Relaxed structures from a DFT study of Cr on Zr's site in ZrO2 (Pca21)

They can include metastable forms and reference structures, such as a clean host or a free molecule. Learned potentials proposed many of the starting structures, and made any amorphous part.

A periodic cell (CrO128Zr63, charge +1, atomic moments summing to 0.9 μB), relaxed in r2SCAN:
192
Lattice="0 10.1442 10.1948 0 10.1442 -10.1948 -10.5722 10.1442 0" pbc="T T T"
O -1.088 10.385 -9.067
O -3.871 15.034 -8.903
O -6.506 15.392 -8.904
O -7.214 18.098 -8.37
O -1.929 13.049 -8.346
Zr -0.146 9.014 -7.724
Zr -2.779 11.329 -7.675
Zr -5.458 14.022 -7.629
Zr -8.093 16.392 -7.643
O -1.409 10.334 -6.425
O -4.075 15.024 -6.362
O -6.72 15.391 -6.356
O -9.339 20.098 -6.379
O -8.657 22.494 -5.855
O -0.704 7.968 -5.846
O -3.354 12.32 -5.838
O -6 13.017 -5.806
O -0.71 13.007 -5.835
O -8.636 17.397 -5.818
O -3.362 17.405 -5.832
O -5.997 18.088 -5.82
Zr -2.473 8.959 -5.127
Zr -5.119 11.309 -5.1
Zr -7.769 14.019 -5.094
Zr -2.49 14.012 -5.099
Zr -10.42 16.432 -5.124
Zr -5.128 16.391 -5.09
Zr -7.769 19.095 -5.101
Zr -10.407 21.456 -5.109
O -1.216 5.276 -3.82
O -3.867 9.937 -3.825
O -6.514 10.338 -3.8
O -1.226 10.313 -3.845
O -9.164 15.018 -3.818
O -3.862 15.015 -3.814
O -6.511 15.381 -3.811
O -1.218 15.368 -3.817
O -9.155 20.083 -3.822
O -3.866 20.077 -3.821
O -6.51 20.461 -3.81
O -9.148 25.162 -3.81
O -1.942 7.927 -3.294
O -4.584 12.322 -3.275
O -1.94 12.998 -3.28
O -9.867 17.382 -3.267
O -4.586 17.391 -3.27
O -1.913 18.049 -3.336
O -7.234 18.073 -3.276
O -9.872 22.46 -3.283
O -7.231 23.156 -3.277
O -7.252 13.019 -3.232
Zr -0.136 3.92 -2.648
Zr -5.458 8.946 -2.55
Zr -0.178 8.939 -2.565
Zr -2.813 11.31 -2.555
Zr -8.088 16.392 -2.551
Zr -2.802 16.391 -2.556
Zr -2.8 6.235 -2.522
Zr -8.108 11.317 -2.519
Zr -5.452 14.017 -2.546
Zr -0.167 14.012 -2.547
Zr -5.458 19.093 -2.543
Zr -8.102 21.457 -2.549
O -1.636 20.264 -1.426
O -4.089 9.943 -1.267
O -6.763 10.295 -1.254
O -1.439 10.29 -1.282
O -4.08 15.006 -1.259
O -6.709 15.398 -1.262
O -1.44 15.376 -1.267
O -9.383 20.067 -1.26
O -4.167 20.128 -1.261
O -6.764 20.454 -1.256
O -9.363 25.174 -1.263
O -1.417 5.03 -1.25
O -9.368 14.912 -1.242
O -0.743 7.862 -0.771
O -3.37 17.41 -0.753
O -8.66 27.601 -0.766
O -3.341 7.222 -0.709
O -5.994 7.95 -0.714
O -3.361 12.322 -0.726
O -6.033 12.993 -0.727
O -0.721 13.003 -0.724
O -8.646 17.351 -0.722
O -0.729 18.047 -0.73
O -6.021 18.079 -0.723
O -8.649 22.471 -0.727
O -3.31 22.472 -0.723
O -5.999 23.162 -0.732
O -0.602 2.398 -0.547
O -8.623 12.252 -0.537
Zr -5.149 6.254 -0.001
Zr -7.776 8.946 0.033
Zr -2.486 8.941 -0.005
Zr -5.121 11.316 0.006
Zr -2.487 14.021 0.005
Zr -7.728 14.067 0.042
Zr -10.406 16.362 0.008
Zr -5.112 16.401 -0.008
Zr -7.781 19.075 0.005
Zr -2.493 19.109 -0.012
Zr -10.413 21.461 -0.002
Zr -5.152 21.467 0.007
Zr -7.776 24.167 -0.001
Zr -10.416 26.535 -0.002
Zr -2.573 3.87 0.077
Cr -10.15 11.454 0.13
O -1.216 5.245 1.286
O -3.848 9.948 1.278
O -9.106 10.018 1.281
O -6.475 10.327 1.299
O -1.214 10.311 1.264
O -9.144 15.015 1.307
O -3.849 15.038 1.292
O -6.497 15.397 1.284
O -1.211 15.409 1.288
O -9.14 20.095 1.294
O -3.836 20.121 1.279
O -6.495 20.458 1.286
O -9.142 25.168 1.288
O -4.575 7.256 1.823
O -1.927 7.945 1.813
O -9.856 12.309 1.767
O -4.568 12.337 1.817
O -1.927 13.021 1.835
O -9.86 17.402 1.799
O -4.559 17.418 1.811
O -7.217 18.087 1.837
O -1.917 18.136 1.838
O -9.863 22.469 1.834
O -4.552 22.507 1.801
O -7.213 23.15 1.824
O -9.832 27.582 1.795
O -7.208 13.038 1.851
Zr -0.155 8.957 2.544
Zr -2.798 11.321 2.543
Zr -2.79 16.419 2.549
Zr -0.164 3.903 2.577
Zr -2.802 6.268 2.564
Zr -5.427 8.949 2.557
Zr -8.038 11.327 2.569
Zr -5.429 14.033 2.565
Zr -0.159 14.027 2.553
Zr -8.094 16.406 2.572
Zr -5.439 19.097 2.554
Zr -8.09 21.463 2.557
O -1.43 5.24 3.829
O -4.061 9.96 3.826
O -6.7 10.324 3.841
O -1.412 10.333 3.81
O -9.368 15.04 3.848
O -4.064 15.032 3.844
O -6.709 15.401 3.836
O -1.43 15.397 3.833
O -4.055 20.096 3.818
O -6.705 20.468 3.837
O -9.359 25.177 3.831
O -9.352 20.091 3.859
O -0.717 7.937 4.334
O -3.347 12.331 4.377
O -5.998 13.014 4.375
O -0.697 13.031 4.404
O -8.641 17.411 4.381
O -3.356 17.407 4.371
O -5.991 18.097 4.385
O -8.634 22.469 4.384
Zr -2.469 8.958 5.087
Zr -5.124 11.319 5.104
Zr -7.77 14.033 5.1
Zr -2.486 14.026 5.103
Zr -10.424 16.413 5.127
Zr -5.12 16.4 5.112
Zr -7.767 19.104 5.114
Zr -10.412 21.465 5.106
O -1.211 10.323 6.34
O -3.846 15.022 6.397
O -6.502 15.392 6.38
O -9.141 20.083 6.451
O -4.587 12.336 6.911
O -9.869 17.404 6.926
O -7.203 18.079 6.911
O -9.852 22.483 6.949
O -1.897 13.017 6.952
O -4.566 17.383 6.95
Zr -2.819 11.306 7.629
Zr -5.458 14.025 7.643
Zr -8.107 16.398 7.637
Zr -0.207 8.975 7.695
O -4.097 15.018 8.947
O -6.734 15.401 8.934
O -9.526 20.271 9.047

A periodic cell (CrO64Zr31, charge -2, atomic moments summing to 3.5 μB), relaxed in r2SCAN:
96
Lattice="10.5722 0 0 5.2861 -10.1442 0 5.2861 0 -10.1948" pbc="T T T"
O 14.638 -9.966 -8.946
O 19.866 -9.967 -8.936
O 11.994 -5.272 -8.924
O 17.272 -5.273 -8.919
O 9.346 -4.867 -8.93
O 14.636 -4.898 -8.925
O 6.749 -0.263 -8.864
O 11.967 -0.215 -8.944
O 16.571 -7.974 -8.379
O 13.935 -7.277 -8.397
O 5.989 -2.893 -8.369
O 11.288 -2.896 -8.363
O 8.658 -2.212 -8.364
O 13.938 -2.217 -8.389
O 8.616 -7.227 -8.337
O 11.301 -7.955 -8.088
Zr 13.005 -8.972 -7.676
Zr 18.379 -8.989 -7.714
Zr 15.701 -6.27 -7.671
Zr 7.762 -3.895 -7.665
Zr 13.061 -3.897 -7.663
Zr 10.402 -1.183 -7.674
Zr 5.132 -1.111 -7.728
Zr 10.406 -6.276 -7.641
O 14.452 -9.962 -6.397
O 9.173 -9.938 -6.382
O 6.5 -5.264 -6.372
O 11.804 -5.271 -6.361
O 9.142 -4.875 -6.361
O 14.44 -4.886 -6.379
O 6.51 -0.206 -6.351
O 11.822 -0.203 -6.404
O 7.245 -7.964 -5.842
O 15.165 -7.258 -5.839
O 7.233 -2.889 -5.819
O 12.521 -2.891 -5.821
O 4.583 -2.184 -5.836
O 9.883 -2.185 -5.822
O 12.574 -8.007 -5.701
O 9.881 -7.224 -5.749
Zr 16.042 -8.967 -5.146
Zr 10.754 -8.95 -5.115
Zr 8.083 -6.264 -5.099
Zr 13.392 -6.26 -5.096
Zr 5.451 -3.876 -5.115
Zr 10.738 -3.892 -5.107
Zr 8.101 -1.175 -5.121
Zr 13.402 -1.182 -5.127
O 14.652 -9.945 -3.853
O 11.996 -0.179 -3.856
O 9.362 -9.958 -3.836
O 12.004 -5.26 -3.819
O 6.729 -5.239 -3.819
O 9.364 -4.88 -3.816
O 14.653 -4.887 -3.827
O 6.717 -0.197 -3.819
O 5.997 -7.932 -3.335
O 8.627 -7.259 -3.263
O 13.919 -7.246 -3.253
O 5.988 -2.875 -3.279
O 11.28 -2.884 -3.275
O 3.346 -2.187 -3.282
O 8.639 -2.19 -3.297
O 11.263 -7.969 -3.244
Zr 7.747 -8.97 -2.557
Zr 13.057 -8.965 -2.566
Zr 10.405 -6.259 -2.555
Zr 5.123 -1.176 -2.557
Zr 10.417 -1.168 -2.556
Zr 5.123 -6.263 -2.528
Zr 7.77 -3.872 -2.547
Zr 13.05 -3.883 -2.547
O 14.394 -10.004 -1.335
O 9.156 -9.938 -1.286
O 11.784 -5.268 -1.277
O 6.497 -5.233 -1.275
O 3.86 -4.851 -1.282
O 9.133 -4.898 -1.274
O 1.282 -0.284 -1.304
O 6.49 -0.182 -1.284
O 7.198 -7.94 -0.776
O 12.51 -7.97 -0.717
O 9.863 -7.261 -0.727
O 4.562 -7.188 -0.719
O 1.948 -2.916 -0.702
O 7.217 -2.872 -0.728
O 4.576 -2.177 -0.729
O 9.865 -2.215 -0.749
Cr 5.456 -8.904 -0.409
Zr 10.729 -8.966 -0.017
Zr 8.066 -6.283 -0.016
Zr 13.41 -6.273 -0.011
Zr 5.439 -3.876 -0.008
Zr 10.738 -3.893 0.001
Zr 2.773 -1.158 -0.008
Zr 8.117 -1.156 -0.011

A periodic cell (CrO64Zr31, charge +2), relaxed in HSE06:
96
Lattice="10.5722 0 0 5.2861 -10.1442 0 5.2861 0 -10.1948" pbc="T T T"
Zr 13.389 -6.258 -10.157
Zr 10.736 -3.936 -10.192
Zr 15.987 -3.87 -10.192
Zr 16.03 -8.93 -10.148
Zr 18.532 -6.244 -10.09
Zr 8.135 -1.26 -10.105
Cr 10.908 -8.896 -10.023
O 20.307 -9.9 -9.228
O 14.782 -10.012 -8.896
O 12.013 -5.254 -8.875
O 17.284 -5.209 -8.882
O 9.37 -4.9 -8.897
O 14.646 -4.877 -8.895
O 6.877 -0.169 -8.857
O 12.165 -0.079 -8.871
O 11.319 -7.976 -8.573
O 11.369 -2.811 -8.481
O 16.615 -7.841 -8.413
O 8.697 -7.269 -8.393
O 13.966 -7.282 -8.383
O 6.066 -2.831 -8.419
O 8.736 -2.232 -8.371
O 14.004 -2.134 -8.405
Zr 5.205 -1.173 -7.68
Zr 13.153 -8.974 -7.619
Zr 18.306 -8.84 -7.555
Zr 10.407 -6.2 -7.594
Zr 15.672 -6.221 -7.591
Zr 7.779 -3.861 -7.603
Zr 13.068 -3.828 -7.632
Zr 10.496 -1.2 -7.593
O 9.16 -9.946 -6.496
O 14.444 -9.968 -6.36
O 9.142 -4.91 -6.366
O 6.514 -0.152 -6.363
O 6.48 -5.211 -6.346
O 11.761 -5.187 -6.338
O 14.391 -4.882 -6.348
O 11.781 -0.125 -6.295
O 12.446 -7.88 -5.937
O 9.821 -7.294 -5.88
O 7.203 -2.846 -5.853
O 12.474 -2.794 -5.888
O 4.57 -2.164 -5.877
O 9.855 -2.208 -5.861
O 7.173 -7.895 -5.814
O 15.115 -7.274 -5.823
Zr 10.733 -8.96 -5.107
Zr 13.349 -6.254 -5.081
Zr 8.099 -6.24 -5.072
Zr 5.429 -3.822 -5.095
Zr 8.094 -1.178 -5.09
Zr 13.383 -1.146 -5.098
Zr 15.996 -8.939 -5.03
Zr 10.741 -3.839 -5.037
O 9.349 -9.958 -3.855
O 14.641 -9.974 -3.843
O 6.706 -5.241 -3.812
O 12.029 -5.231 -3.785
O 9.37 -4.925 -3.819
O 14.651 -4.872 -3.82
O 6.703 -0.186 -3.819
O 12.004 -0.18 -3.693
O 11.284 -7.909 -3.351
O 8.687 -2.266 -3.362
O 3.364 -2.24 -3.364
O 6.004 -7.913 -3.256
O 8.623 -7.284 -3.275
O 13.967 -7.298 -3.292
O 6.015 -2.861 -3.301
O 11.302 -2.871 -3.264
Zr 5.136 -6.202 -2.657
Zr 13.007 -8.969 -2.561
Zr 7.774 -3.888 -2.559
Zr 5.071 -1.198 -2.554
Zr 7.734 -8.921 -2.476
Zr 10.403 -6.263 -2.538
Zr 13.046 -3.872 -2.518
Zr 10.33 -1.172 -2.501
O 8.819 -0.104 -1.455
O 8.981 -10.09 -1.275
O 9.106 -4.917 -1.26
O 6.455 -5.342 -1.247
O 3.832 -5.152 -1.243
O 11.735 -5.227 -1.233
O 6.312 -0.153 -1.229
O 6.183 -10.065 -1.075
O 12.548 -7.919 -0.757
O 9.838 -7.317 -0.776
O 7.182 -2.909 -0.788
O 1.889 -2.821 -0.771
O 4.516 -2.347 -0.814
O 9.821 -2.241 -0.752
O 7.26 -8.017 -0.581
O 4.735 -7.841 -0.607
Zr 8.014 -1.249 -0.024

A periodic cell (CrO64Zr31, charge +1, net moment 1 μB), relaxed in HSE06:
96
Lattice="10.5722 0 0 5.2861 -10.1442 0 5.2861 0 -10.1948" pbc="T T T"
Zr 16.002 -8.941 -10.167
Zr 10.736 -3.908 -10.187
Zr 15.989 -3.857 -10.185
Cr 11.005 -8.826 -10.059
Zr 13.398 -6.217 -10.14
Zr 18.539 -6.244 -10.098
Zr 8.073 -1.217 -10.144
O 20.072 -9.926 -9.067
O 14.699 -9.979 -8.913
O 12.016 -5.234 -8.88
O 17.284 -5.205 -8.886
O 9.366 -4.89 -8.906
O 14.651 -4.892 -8.9
O 6.779 -0.114 -8.908
O 12.058 -0.13 -8.9
O 11.299 -7.951 -8.44
O 16.612 -7.879 -8.418
O 13.957 -7.266 -8.363
O 8.653 -7.232 -8.368
O 6.038 -2.809 -8.423
O 11.312 -2.838 -8.434
O 8.67 -2.191 -8.383
O 13.956 -2.172 -8.387
Zr 18.374 -8.927 -7.657
Zr 5.134 -1.114 -7.72
Zr 13.097 -8.952 -7.621
Zr 10.403 -6.224 -7.606
Zr 15.69 -6.249 -7.598
Zr 7.767 -3.847 -7.609
Zr 13.051 -3.839 -7.617
Zr 10.448 -1.18 -7.63
O 14.443 -9.956 -6.376
O 9.147 -9.949 -6.416
O 6.471 -5.212 -6.353
O 9.12 -4.904 -6.361
O 14.392 -4.891 -6.355
O 6.502 -0.156 -6.383
O 11.753 -5.212 -6.336
O 11.792 -0.156 -6.344
O 7.204 -7.923 -5.853
O 12.476 -7.911 -5.867
O 12.475 -2.834 -5.851
O 4.553 -2.173 -5.868
O 9.847 -2.206 -5.872
O 9.841 -7.28 -5.845
O 15.136 -7.265 -5.809
O 7.2 -2.848 -5.842
Zr 10.727 -8.966 -5.099
Zr 16.025 -8.951 -5.08
Zr 8.085 -6.265 -5.087
Zr 13.353 -6.251 -5.079
Zr 5.427 -3.82 -5.11
Zr 8.099 -1.17 -5.103
Zr 13.381 -1.169 -5.102
Zr 10.722 -3.85 -5.049
O 14.652 -9.967 -3.86
O 9.345 -9.963 -3.826
O 6.703 -5.238 -3.814
O 12.016 -5.24 -3.789
O 9.362 -4.926 -3.813
O 14.645 -4.866 -3.828
O 6.706 -0.185 -3.829
O 12.004 -0.178 -3.753
O 8.668 -2.254 -3.362
O 6.004 -7.917 -3.267
O 11.269 -7.921 -3.321
O 8.608 -7.286 -3.261
O 13.961 -7.279 -3.266
O 5.997 -2.866 -3.291
O 11.289 -2.871 -3.266
O 3.35 -2.23 -3.329
Zr 5.142 -6.197 -2.666
Zr 13.014 -8.967 -2.564
Zr 7.767 -3.867 -2.552
Zr 7.727 -8.963 -2.513
Zr 10.386 -6.266 -2.538
Zr 13.031 -3.882 -2.525
Zr 5.077 -1.201 -2.542
Zr 10.35 -1.153 -2.501
O 8.871 -0.058 -1.45
O 9.013 -10.045 -1.267
O 3.833 -5.135 -1.254
O 9.1 -4.904 -1.258
O 6.341 -0.14 -1.252
O 6.282 -10.141 -1.155
O 6.454 -5.352 -1.238
O 11.726 -5.232 -1.236
O 9.81 -7.302 -0.756
O 7.182 -2.892 -0.771
O 1.898 -2.843 -0.767
O 4.51 -2.303 -0.785
O 9.822 -2.241 -0.757
O 12.526 -7.919 -0.749
O 7.224 -8.024 -0.547
O 4.693 -7.817 -0.537
Zr 8.064 -1.189 -0.004

A periodic cell (CrO64Zr31, net moment 2 μB), relaxed in HSE06:
96
Lattice="10.5722 0 0 5.2861 -10.1442 0 5.2861 0 -10.1948" pbc="T T T"
Zr 15.994 -8.948 -10.177
Zr 13.377 -6.233 -10.16
Zr 10.733 -3.883 -10.18
Zr 16.013 -3.88 -10.185
Zr 8.054 -1.192 -10.155
Cr 10.926 -8.809 -10.08
Zr 18.64 -6.304 -10.134
O 20.002 -9.894 -9.03
O 14.666 -9.973 -8.914
O 12.025 -5.227 -8.884
O 17.314 -5.233 -8.904
O 9.386 -4.893 -8.895
O 14.668 -4.887 -8.892
O 12.022 -0.154 -8.908
O 6.738 -0.098 -8.919
O 11.3 -7.932 -8.466
O 16.594 -7.91 -8.404
O 13.948 -7.275 -8.381
O 6.031 -2.821 -8.415
O 11.309 -2.844 -8.407
O 8.652 -2.196 -8.388
O 13.944 -2.167 -8.377
O 8.647 -7.241 -8.342
Zr 18.364 -8.949 -7.666
Zr 5.118 -1.121 -7.713
Zr 13.077 -8.952 -7.627
Zr 15.697 -6.256 -7.617
Zr 10.407 -6.234 -7.613
Zr 7.763 -3.871 -7.622
Zr 13.058 -3.852 -7.615
Zr 10.424 -1.182 -7.639
O 9.142 -9.961 -6.403
O 14.427 -9.972 -6.38
O 6.47 -5.228 -6.354
O 9.119 -4.909 -6.356
O 6.492 -0.161 -6.383
O 11.788 -0.174 -6.352
O 11.76 -5.221 -6.344
O 14.399 -4.902 -6.343
O 7.21 -7.935 -5.854
O 12.478 -7.916 -5.867
O 4.562 -2.193 -5.86
O 9.849 -2.213 -5.868
O 9.852 -7.282 -5.839
O 15.129 -7.289 -5.835
O 7.204 -2.866 -5.834
O 12.485 -2.851 -5.834
Zr 10.729 -8.965 -5.093
Zr 16.029 -8.963 -5.092
Zr 8.081 -6.271 -5.081
Zr 13.377 -6.261 -5.068
Zr 5.431 -3.856 -5.083
Zr 10.728 -3.861 -5.054
Zr 8.097 -1.187 -5.095
Zr 13.387 -1.18 -5.094
O 14.657 -9.975 -3.857
O 9.357 -9.975 -3.824
O 6.719 -5.25 -3.797
O 12.021 -5.245 -3.799
O 9.37 -4.924 -3.81
O 14.666 -4.913 -3.793
O 6.713 -0.185 -3.826
O 12.008 -0.191 -3.759
O 6.005 -7.924 -3.318
O 11.274 -7.93 -3.312
O 8.622 -7.29 -3.271
O 13.941 -7.291 -3.26
O 5.999 -2.865 -3.287
O 11.283 -2.874 -3.266
O 3.359 -2.239 -3.321
O 8.663 -2.249 -3.345
Zr 13.025 -8.979 -2.546
Zr 7.708 -8.945 -2.503
Zr 5.139 -6.278 -2.543
Zr 10.396 -6.267 -2.536
Zr 7.76 -3.877 -2.541
Zr 13.042 -3.895 -2.526
Zr 5.083 -1.201 -2.539
Zr 10.361 -1.157 -2.493
O 8.913 -0.025 -1.42
O 9.027 -10.018 -1.265
O 11.752 -5.244 -1.251
O 9.11 -4.906 -1.257
O 6.36 -0.147 -1.26
O 6.465 -5.265 -1.244
O 3.831 -5.032 -1.239
O 1.022 -0.004 -1.164
O 9.821 -7.295 -0.753
O 7.185 -2.862 -0.761
O 1.9 -2.832 -0.772
O 4.519 -2.259 -0.761
O 7.19 -7.923 -0.679
O 12.491 -7.936 -0.743
O 4.656 -7.535 -0.654
O 9.834 -2.244 -0.738
Zr 8.074 -1.176 -0.005

A periodic cell (CrO64Zr31, charge -1, net moment 3 μB), relaxed in HSE06:
96
Lattice="10.5722 0 0 5.2861 -10.1442 0 5.2861 0 -10.1948" pbc="T T T"
Zr 15.998 -8.953 -10.191
Zr 13.363 -6.252 -10.177
Zr 18.707 -6.322 -10.171
Zr 10.727 -3.874 -10.191
Zr 16.025 -3.897 -10.193
Cr 10.934 -8.861 -9.997
O 19.98 -9.915 -8.998
O 14.646 -9.965 -8.924
O 12.017 -5.223 -8.898
O 17.305 -5.241 -8.908
O 9.378 -4.88 -8.895
O 14.657 -4.885 -8.901
O 12.01 -0.163 -8.927
O 6.723 -0.089 -8.931
O 16.575 -7.933 -8.387
O 13.936 -7.261 -8.372
O 6.013 -2.83 -8.41
O 11.295 -2.849 -8.397
O 8.629 -2.186 -8.39
O 13.932 -2.171 -8.367
O 11.285 -7.905 -8.336
O 8.631 -7.238 -8.332
Zr 18.356 -8.956 -7.676
Zr 10.401 -1.178 -7.658
Zr 5.115 -1.132 -7.701
Zr 13.057 -8.932 -7.624
Zr 15.702 -6.252 -7.637
Zr 10.4 -6.232 -7.614
Zr 7.755 -3.876 -7.64
Zr 13.053 -3.862 -7.626
O 9.139 -9.959 -6.397
O 14.424 -9.97 -6.383
O 6.47 -5.235 -6.356
O 11.764 -5.224 -6.35
O 14.407 -4.894 -6.351
O 6.489 -0.166 -6.382
O 11.785 -0.176 -6.383
O 9.109 -4.896 -6.349
O 9.851 -2.209 -5.869
O 7.218 -7.942 -5.846
O 12.501 -7.936 -5.813
O 9.858 -7.265 -5.801
O 15.137 -7.281 -5.842
O 7.199 -2.867 -5.838
O 12.489 -2.859 -5.83
O 4.565 -2.195 -5.849
Zr 10.731 -8.958 -5.092
Zr 16.029 -8.965 -5.111
Zr 8.078 -6.271 -5.071
Zr 13.39 -6.256 -5.068
Zr 5.434 -3.875 -5.074
Zr 10.723 -3.866 -5.062
Zr 8.096 -1.192 -5.1
Zr 13.387 -1.181 -5.104
O 14.66 -9.974 -3.859
O 9.356 -9.977 -3.83
O 6.733 -5.237 -3.805
O 12.015 -5.247 -3.811
O 9.376 -4.923 -3.808
O 14.664 -4.923 -3.79
O 6.717 -0.186 -3.828
O 12.006 -0.177 -3.823
O 8.652 -2.25 -3.35
O 5.994 -7.936 -3.315
O 11.26 -7.948 -3.287
O 13.918 -7.289 -3.269
O 5.992 -2.864 -3.282
O 11.282 -2.875 -3.274
O 3.352 -2.223 -3.308
O 8.61 -7.285 -3.25
Zr 7.695 -8.968 -2.502
Zr 13.034 -8.982 -2.541
Zr 5.108 -6.324 -2.47
Zr 10.392 -6.274 -2.534
Zr 7.762 -3.882 -2.543
Zr 13.043 -3.897 -2.533
Zr 5.095 -1.19 -2.546
Zr 10.389 -1.157 -2.506
O 8.956 -0.005 -1.409
O 9.08 -9.984 -1.274
O 11.764 -5.256 -1.27
O 6.478 -5.247 -1.25
O 9.114 -4.908 -1.262
O 6.394 -0.159 -1.27
O 1.142 -0.149 -1.26
O 3.835 -4.936 -1.245
O 1.916 -2.867 -0.751
O 7.188 -2.858 -0.755
O 12.48 -7.953 -0.734
O 7.188 -7.942 -0.672
O 4.585 -7.355 -0.685
O 9.833 -7.278 -0.73
O 4.53 -2.218 -0.749
O 9.839 -2.25 -0.739
Zr 2.754 -1.169 -0.005
Zr 8.089 -1.174 -0.01

A periodic cell (CrO64Zr31, charge -2, net moment 4 μB), relaxed in HSE06:
96
Lattice="10.5722 0 0 5.2861 -10.1442 0 5.2861 0 -10.1948" pbc="T T T"
Zr 18.701 -6.292 -10.192
Zr 16.032 -3.899 -10.187
Cr 10.806 -8.825 -10.056
O 19.892 -9.937 -8.963
O 14.636 -9.973 -8.938
O 17.287 -5.252 -8.904
O 12.007 -5.247 -8.908
O 9.357 -4.871 -8.914
O 14.651 -4.89 -8.907
O 11.981 -0.185 -8.946
O 6.708 -0.141 -8.928
O 16.574 -7.949 -8.382
O 13.938 -7.274 -8.389
O 11.291 -2.873 -8.388
O 6.002 -2.85 -8.388
O 8.635 -2.194 -8.366
O 13.935 -2.194 -8.376
O 8.638 -7.239 -8.34
O 11.325 -7.904 -8.033
Zr 18.355 -8.97 -7.698
Zr 10.398 -1.183 -7.672
Zr 5.12 -1.119 -7.714
Zr 13.036 -8.948 -7.634
Zr 15.698 -6.258 -7.647
Zr 10.396 -6.237 -7.594
Zr 7.753 -3.88 -7.647
Zr 13.058 -3.881 -7.64
O 14.445 -9.976 -6.39
O 9.158 -9.948 -6.395
O 6.476 -5.239 -6.36
O 14.418 -4.893 -6.363
O 6.508 -0.194 -6.373
O 11.802 -0.18 -6.413
O 11.783 -5.234 -6.342
O 9.116 -4.886 -6.345
O 7.233 -7.945 -5.853
O 9.873 -2.203 -5.852
O 15.158 -7.268 -5.843
O 7.219 -2.876 -5.827
O 12.506 -2.865 -5.832
O 4.58 -2.192 -5.848
O 12.571 -7.994 -5.695
O 9.871 -7.232 -5.738
Zr 16.042 -8.968 -5.132
Zr 10.757 -8.947 -5.106
Zr 8.081 -6.273 -5.067
Zr 13.4 -6.259 -5.068
Zr 5.444 -3.873 -5.087
Zr 10.741 -3.872 -5.067
Zr 8.108 -1.189 -5.105
Zr 13.404 -1.178 -5.12
O 14.669 -9.967 -3.863
O 12.01 -0.156 -3.883
O 9.374 -9.979 -3.841
O 6.749 -5.226 -3.812
O 12.024 -5.248 -3.807
O 9.385 -4.909 -3.807
O 14.672 -4.917 -3.806
O 6.729 -0.191 -3.824
O 11.262 -7.966 -3.255
O 5.999 -7.939 -3.324
O 13.924 -7.272 -3.259
O 5.997 -2.863 -3.285
O 11.29 -2.875 -3.271
O 3.357 -2.211 -3.305
O 8.657 -2.241 -3.34
O 8.625 -7.273 -3.249
Zr 5.114 -1.179 -2.554
Zr 7.715 -8.979 -2.52
Zr 13.056 -8.978 -2.55
Zr 5.113 -6.311 -2.481
Zr 10.399 -6.278 -2.54
Zr 7.769 -3.879 -2.542
Zr 13.052 -3.884 -2.531
Zr 10.415 -1.155 -2.52
O 14.298 -10.127 -1.401
O 1.344 -0.344 -1.375
O 9.154 -9.94 -1.28
O 11.772 -5.267 -1.27
O 6.481 -5.236 -1.26
O 3.845 -4.886 -1.265
O 9.119 -4.909 -1.267
O 6.446 -0.172 -1.281
O 12.494 -7.968 -0.722
O 7.195 -7.931 -0.749
O 4.533 -7.253 -0.73
O 9.854 -7.261 -0.719
O 1.949 -2.926 -0.698
O 7.201 -2.864 -0.747
O 4.554 -2.198 -0.747
O 9.861 -2.238 -0.737
Zr 10.722 -8.961 -0.012
Zr 8.07 -6.278 -0.004
Zr 5.439 -3.879 -0.003
Zr 2.771 -1.157 -0.025
Zr 8.098 -1.171 -0.014
